Relaxed structures from a DFT study of a vacancy on Al's site in AlN (P63mc)

They can include metastable forms, forms that only their symmetry keeps from distorting, and reference structures, such as a clean host or a free molecule. Many lattices were held, and may come from another functional.

A supercell with the defect (35 Al and 36 N atoms, charge -3), relaxed in r2SCAN:
71
Lattice="9.3154 0 0 4.6577 8.0673 0 0 0 9.952" pbc="T T T"
Al 4.658 4.482 0.006
N 3.109 1.794 1.912
N 6.201 1.794 1.912
N 4.655 4.48 1.912
N 7.754 4.483 1.912
N 10.872 4.483 1.912
N 6.208 7.162 1.912
N 9.313 7.169 1.906
N 12.418 7.162 1.912
N 9.313 1.791 2.231
Al 1.533 0.907 2.474
Al 4.657 0.901 2.48
Al 7.781 0.907 2.474
Al 3.096 3.581 2.485
Al 6.218 3.581 2.485
Al 9.315 3.563 2.474
Al 4.657 6.284 2.485
Al 7.758 6.272 2.48
Al 10.872 6.272 2.48
N 1.601 0.872 4.407
N 4.66 0.895 4.387
N 7.718 0.872 4.407
N 3.11 3.589 4.388
N 6.21 3.589 4.388
N 9.318 3.641 4.407
N 4.66 6.274 4.388
N 7.769 6.279 4.387
N 10.867 6.279 4.387
Al 9.315 1.793 4.863
Al 3.108 1.787 4.991
Al 6.208 1.787 4.991
Al 4.658 4.482 4.986
Al 7.767 4.487 4.991
Al 10.864 4.487 4.991
Al 6.217 7.172 4.991
Al 9.315 7.171 4.992
Al 12.414 7.172 4.991
N 9.313 1.791 6.807
N 3.115 1.802 6.869
N 6.195 1.802 6.869
N 4.655 4.48 6.881
N 7.744 4.485 6.869
N 10.882 4.485 6.869
N 6.204 7.152 6.869
N 9.313 7.169 6.896
N 12.422 7.152 6.869
Al 1.53 0.909 7.514
Al 4.657 0.907 7.51
Al 7.785 0.909 7.514
Al 3.099 3.582 7.483
Al 6.215 3.582 7.483
Al 9.315 3.559 7.513
Al 4.657 6.281 7.483
Al 7.753 6.269 7.51
Al 10.877 6.269 7.51
N 1.7 0.815 9.304
N 7.62 0.815 9.304
N 9.318 3.755 9.304
N 4.66 0.917 9.396
N 3.116 3.593 9.375
N 6.203 3.593 9.375
N 4.66 6.266 9.375
N 7.749 6.268 9.396
N 10.886 6.268 9.396
Al 3.061 1.775 9.944
Al 6.255 1.775 9.944
Al 7.801 4.453 9.944
Al 10.83 4.453 9.944
Al 6.204 7.219 9.944
Al 9.315 7.171 9.942
Al 12.427 7.219 9.944

A supercell with the defect (95 Al and 96 N atoms, charge -3), relaxed in r2SCAN:
191
Lattice="12.4205 0 0 6.2102 10.7565 0 0 0 14.928" pbc="T T T"
Al 3.071 1.78 0
Al 6.21 1.797 0.016
Al 9.35 1.779 0
Al 4.651 4.478 0.011
Al 7.77 4.478 0.011
Al 10.897 4.459 0
Al 13.944 4.459 0
Al 6.21 7.179 0.011
Al 9.312 7.169 0.016
Al 12.42 7.154 0.001
Al 15.529 7.169 0.016
Al 7.757 9.897 0
Al 10.853 9.868 0.001
Al 13.987 9.868 0.001
Al 17.083 9.897 0
N 3.12 1.798 1.915
N 6.21 1.798 1.92
N 9.299 1.798 1.915
N 4.66 4.483 1.916
N 7.76 4.483 1.916
N 10.855 4.492 1.915
N 13.985 4.492 1.915
N 6.21 7.168 1.916
N 9.31 7.168 1.92
N 12.42 7.17 1.912
N 15.53 7.168 1.92
N 7.765 9.844 1.915
N 17.075 9.843 1.915
N 10.867 9.86 1.912
N 13.973 9.86 1.912
N 12.42 1.792 2.363
Al 1.552 0.897 2.473
Al 4.654 0.901 2.49
Al 7.766 0.901 2.49
Al 10.869 0.897 2.473
Al 3.096 3.58 2.49
Al 6.21 3.586 2.496
Al 9.325 3.58 2.49
Al 12.421 3.584 2.473
Al 4.658 6.275 2.496
Al 7.762 6.274 2.496
Al 10.866 6.269 2.49
Al 13.975 6.269 2.49
Al 6.21 8.975 2.491
Al 9.31 8.965 2.49
Al 12.42 8.964 2.485
Al 15.531 8.965 2.49
N 1.623 0.856 4.417
N 4.671 0.895 4.397
N 7.75 0.895 4.397
N 10.798 0.856 4.416
N 3.109 3.588 4.4
N 6.211 3.588 4.4
N 9.312 3.588 4.4
N 12.421 3.667 4.417
N 4.66 6.274 4.4
N 7.762 6.274 4.4
N 10.863 6.287 4.397
N 13.979 6.287 4.397
N 6.21 8.96 4.4
N 9.324 8.953 4.397
N 12.421 8.964 4.393
N 15.518 8.953 4.397
Al 12.42 1.793 4.719
Al 3.114 1.788 4.982
Al 6.21 1.792 4.982
Al 9.306 1.787 4.982
Al 4.656 4.481 4.982
Al 7.765 4.481 4.982
Al 10.868 4.492 4.982
Al 13.973 4.492 4.982
Al 6.21 7.173 4.982
Al 9.316 7.172 4.982
Al 12.42 7.171 4.977
Al 15.524 7.172 4.982
Al 7.772 9.855 4.982
Al 10.868 9.86 4.977
Al 13.973 9.86 4.977
Al 17.069 9.855 4.982
N 12.42 1.792 6.786
N 3.117 1.797 6.882
N 6.21 1.793 6.884
N 9.302 1.797 6.882
N 4.662 4.484 6.882
N 7.758 4.484 6.882
N 10.857 4.49 6.882
N 13.983 4.49 6.882
N 6.21 7.166 6.882
N 9.314 7.17 6.884
N 12.42 7.173 6.881
N 15.526 7.17 6.884
N 7.764 9.847 6.882
N 17.075 9.846 6.882
N 10.869 9.859 6.881
N 13.97 9.858 6.881
Al 1.532 0.908 7.419
Al 10.888 0.908 7.419
Al 12.421 3.562 7.419
Al 4.656 0.896 7.474
Al 7.764 0.896 7.474
Al 3.106 3.586 7.468
Al 6.21 3.585 7.475
Al 9.315 3.586 7.468
Al 4.657 6.275 7.474
Al 7.763 6.275 7.474
Al 10.869 6.273 7.474
Al 13.972 6.273 7.474
Al 6.21 8.963 7.468
Al 9.315 8.965 7.474
Al 12.42 8.964 7.477
Al 15.526 8.965 7.474
N 1.55 0.899 9.329
N 10.872 0.899 9.329
N 12.421 3.582 9.329
N 4.66 0.894 9.367
N 7.761 0.894 9.367
N 3.11 3.588 9.357
N 6.211 3.586 9.371
N 9.312 3.588 9.357
N 4.658 6.275 9.37
N 7.763 6.275 9.37
N 10.87 6.278 9.367
N 13.972 6.278 9.367
N 6.211 8.96 9.357
N 9.32 8.964 9.367
N 12.421 8.964 9.376
N 15.522 8.963 9.367
Al 3.094 1.791 9.955
Al 6.21 1.79 9.972
Al 9.326 1.791 9.955
Al 12.42 1.793 9.961
Al 4.654 4.48 9.968
Al 7.767 4.479 9.968
Al 10.875 4.473 9.955
Al 13.966 4.473 9.955
Al 6.21 7.176 9.968
Al 9.318 7.172 9.972
Al 12.42 7.167 9.975
Al 15.523 7.172 9.972
Al 7.759 9.871 9.955
Al 10.865 9.862 9.975
Al 13.976 9.862 9.975
Al 17.082 9.871 9.955
N 3.107 1.8 11.832
N 9.312 1.799 11.832
N 12.42 1.792 11.835
N 10.86 4.479 11.832
N 13.98 4.48 11.832
N 7.757 9.854 11.832
N 17.082 9.854 11.832
N 6.21 1.791 11.861
N 4.659 4.483 11.86
N 7.76 4.483 11.86
N 6.21 7.168 11.86
N 9.316 7.171 11.861
N 12.42 7.168 11.868
N 15.524 7.171 11.861
N 10.865 9.861 11.868
N 13.974 9.861 11.868
Al 1.536 0.906 12.517
Al 4.641 0.905 12.47
Al 7.779 0.905 12.47
Al 10.884 0.906 12.517
Al 3.093 3.578 12.453
Al 6.21 3.583 12.458
Al 9.328 3.578 12.453
Al 12.421 3.567 12.517
Al 4.656 6.276 12.458
Al 7.765 6.276 12.458
Al 10.869 6.255 12.47
Al 13.972 6.255 12.47
Al 6.21 8.978 12.453
Al 9.299 8.974 12.47
Al 12.42 8.963 12.468
Al 15.541 8.974 12.47
N 1.719 0.801 14.301
N 10.703 0.801 14.301
N 3.118 3.593 14.347
N 9.303 3.593 14.347
N 12.421 3.778 14.301
N 6.21 8.95 14.347
N 4.686 0.908 14.36
N 7.735 0.908 14.36
N 6.211 3.594 14.355
N 4.665 6.271 14.355
N 7.756 6.271 14.355
N 10.844 6.294 14.359
N 13.997 6.294 14.36
N 9.32 8.934 14.359
N 15.522 8.934 14.359
N 12.421 8.964 14.36

A supercell with the defect (35 Al and 36 N atoms, charge -3), relaxed in HSE06 with r2SCAN's correction to the forces for the k-mesh:
71
Lattice="9.3133 0 0 4.6567 8.0656 0 0 0 9.9491" pbc="T T T"
Al 4.657 4.481 0.006
N 3.108 1.793 1.911
N 6.2 1.793 1.911
N 4.654 4.479 1.912
N 7.753 4.482 1.912
N 10.869 4.482 1.911
N 6.206 7.16 1.912
N 9.311 7.167 1.906
N 12.415 7.16 1.911
N 9.311 1.79 2.236
Al 1.533 0.907 2.475
Al 4.656 0.901 2.478
Al 7.78 0.907 2.475
Al 3.096 3.58 2.483
Al 6.217 3.58 2.483
Al 9.313 3.563 2.475
Al 4.656 6.283 2.483
Al 7.757 6.271 2.479
Al 10.869 6.271 2.479
N 1.602 0.871 4.408
N 4.659 0.895 4.386
N 7.716 0.871 4.408
N 3.109 3.588 4.386
N 6.209 3.588 4.386
N 9.316 3.641 4.408
N 4.659 6.273 4.386
N 7.767 6.278 4.386
N 10.864 6.277 4.386
Al 9.313 1.793 4.86
Al 3.107 1.787 4.99
Al 6.206 1.787 4.99
Al 4.657 4.481 4.984
Al 7.765 4.486 4.99
Al 10.862 4.486 4.99
Al 6.215 7.17 4.99
Al 9.313 7.17 4.99
Al 12.411 7.17 4.99
N 9.311 1.79 6.804
N 3.115 1.802 6.867
N 6.193 1.802 6.867
N 4.654 4.479 6.879
N 7.741 4.484 6.867
N 10.88 4.484 6.867
N 6.203 7.15 6.867
N 12.419 7.15 6.867
N 9.311 7.167 6.894
Al 1.529 0.909 7.51
Al 4.656 0.906 7.508
Al 7.783 0.909 7.51
Al 3.099 3.581 7.481
Al 6.214 3.581 7.48
Al 9.313 3.559 7.51
Al 4.656 6.279 7.48
Al 7.752 6.268 7.508
Al 10.874 6.268 7.508
N 1.701 0.814 9.3
N 7.617 0.814 9.3
N 9.316 3.756 9.3
N 4.659 0.916 9.393
N 3.116 3.592 9.373
N 6.202 3.592 9.373
N 4.659 6.265 9.373
N 7.748 6.266 9.393
N 10.883 6.266 9.393
Al 3.06 1.773 9.94
Al 6.253 1.773 9.94
Al 7.8 4.452 9.94
Al 10.827 4.452 9.94
Al 6.203 7.218 9.94
Al 9.313 7.17 9.938
Al 12.423 7.218 9.94

A supercell with the defect (35 Al and 36 N atoms, charge -3), relaxed in PBEsol with r2SCAN's correction to the forces for the k-mesh:
71
Lattice="9.3391 0 0 4.6695 8.0879 0 0 0 9.9644" pbc="T T T"
Al 4.67 4.494 0.006
N 3.117 1.799 1.914
N 6.216 1.799 1.914
N 4.667 4.491 1.917
N 7.773 4.495 1.914
N 10.899 4.495 1.914
N 6.223 7.179 1.914
N 9.336 7.187 1.91
N 12.449 7.179 1.914
N 9.336 1.795 2.241
Al 1.54 0.908 2.475
Al 4.669 0.903 2.482
Al 7.798 0.907 2.475
Al 3.105 3.59 2.487
Al 6.234 3.59 2.487
Al 9.339 3.576 2.475
Al 4.669 6.3 2.487
Al 7.778 6.288 2.482
Al 10.899 6.288 2.482
N 1.609 0.873 4.411
N 4.672 0.897 4.393
N 7.736 0.873 4.411
N 3.118 3.599 4.394
N 6.226 3.598 4.394
N 9.342 3.654 4.411
N 4.672 6.291 4.394
N 7.788 6.295 4.393
N 10.895 6.295 4.393
Al 9.339 1.798 4.854
Al 3.116 1.792 4.997
Al 6.223 1.792 4.997
Al 4.67 4.494 4.992
Al 7.786 4.499 4.997
Al 10.892 4.499 4.997
Al 6.233 7.19 4.997
Al 9.339 7.189 4.998
Al 12.446 7.19 4.997
N 9.336 1.795 6.805
N 3.122 1.806 6.88
N 6.211 1.806 6.88
N 4.667 4.491 6.891
N 7.764 4.496 6.879
N 10.908 4.496 6.88
N 6.22 7.171 6.88
N 9.336 7.187 6.906
N 12.452 7.17 6.88
Al 1.531 0.913 7.52
Al 4.669 0.908 7.521
Al 7.807 0.913 7.52
Al 3.107 3.591 7.492
Al 6.231 3.591 7.492
Al 9.339 3.565 7.52
Al 4.669 6.297 7.492
Al 7.773 6.285 7.521
Al 10.904 6.285 7.521
N 1.695 0.823 9.319
N 7.65 0.823 9.32
N 9.342 3.753 9.319
N 4.672 0.92 9.411
N 3.125 3.602 9.389
N 6.219 3.602 9.389
N 4.672 6.282 9.389
N 7.769 6.283 9.411
N 10.915 6.283 9.411
Al 3.068 1.78 9.955
Al 6.271 1.78 9.955
Al 7.821 4.463 9.955
Al 10.858 4.463 9.955
Al 6.219 7.238 9.955
Al 9.339 7.189 9.954
Al 12.459 7.238 9.955
